Relaxed structures: Na2LiRh3O6

In Na2LiRh3O6, one O atom in 18 (site 2 of 2) was replaced by F or P. All runs used one cell of 36 atoms, in which the atoms and the lattice relaxed.

F substituting for O (site 2 of 2) in Na2LiRh3O6 (C2/m), 1 in 18, spin-polarized, relaxed in PBE:
36
Lattice="-3.1285 -3.6084 -5.1166 1.5607 4.5135 -5.1166 6.2846 -3.6284 -5.1193" pbc="T T T"
Li 4.708 -2.718 -14.982
O 3.146 -1.816 -13.831
O 4.536 -2.619 -11.651
Na 1.572 -4.5 -10.237
Na 4.683 0.889 -10.237
Li 3.383 -1.953 -10.149
F 1.914 -1.105 -9.436
O -0.044 -3.618 -8.733
O 3.165 -3.596 -8.743
O 4.697 -0.943 -8.743
O -1.571 -0.841 -8.67
O -0.057 1.781 -8.67
O 3.111 1.847 -8.733
Rh 3.122 -5.405 -7.654
Rh -1.57 -2.696 -7.659
Rh 1.573 -2.699 -7.691
Rh 4.714 -2.722 -7.677
Rh 3.124 -0.012 -7.691
Rh 6.242 -0.001 -7.654
Rh 1.549 2.708 -7.659
Rh 0.032 -0.018 -7.591
O 1.556 -4.473 -6.689
O 3.116 -1.799 -6.685
O 4.651 0.889 -6.689
O 4.72 -4.512 -6.629
O 0.052 -1.82 -6.632
O 6.268 -1.832 -6.629
O 1.602 0.865 -6.632
Na -0.018 -3.599 -5.125
Na -1.567 -0.925 -5.119
Na 0.018 1.82 -5.119
Na 3.108 1.815 -5.125
Li 1.542 -0.891 -4.921
O 0.016 -0.009 -3.59
Rh 3.12 -1.802 -2.566
O 1.547 -0.893 -1.544

P substituting for O (site 2 of 2) in Na2LiRh3O6 (C2/m), 1 in 18, spin-polarized, relaxed in PBE:
36
Lattice="-3.2033 -3.6453 -5.2098 1.5552 4.5968 -5.2098 6.2834 -3.6277 -5.146" pbc="T T T"
O 3.095 -1.787 -13.891
Rh 3.084 -3.599 -12.879
Rh 1.507 -0.87 -12.903
Rh 4.659 -0.872 -12.879
O 1.624 -2.621 -11.769
O 4.552 -2.628 -11.759
O 3.082 -0.096 -11.769
Li 3.089 -1.784 -10.797
Na 1.513 -4.531 -10.318
Na 4.647 -4.484 -10.319
Na 6.207 -1.782 -10.319
Na 4.681 0.955 -10.318
P 1.594 -0.92 -8.883
O -0.065 -3.688 -8.775
O -1.685 -0.878 -8.837
O -0.082 1.898 -8.837
O 3.162 1.901 -8.775
O 3.131 -3.687 -8.714
O 4.758 -0.868 -8.714
Rh -0.106 0.061 -7.886
Rh 1.535 -2.791 -7.79
Rh 3.184 0.066 -7.79
Rh 4.7 -2.713 -7.721
O -0.054 -1.752 -6.776
O 1.491 0.923 -6.776
O 4.723 -4.522 -6.674
O 3.099 -1.789 -6.689
O 6.277 -1.829 -6.674
Li 1.533 -0.885 -5.763
Na -0.041 -3.43 -5.277
Na 2.95 1.751 -5.277
O -0.004 0.002 -3.585
Rh -0.017 -1.813 -2.591
Rh 1.561 0.921 -2.591
O 1.516 -0.875 -1.523
Li 0.03 -0.017 -0.338
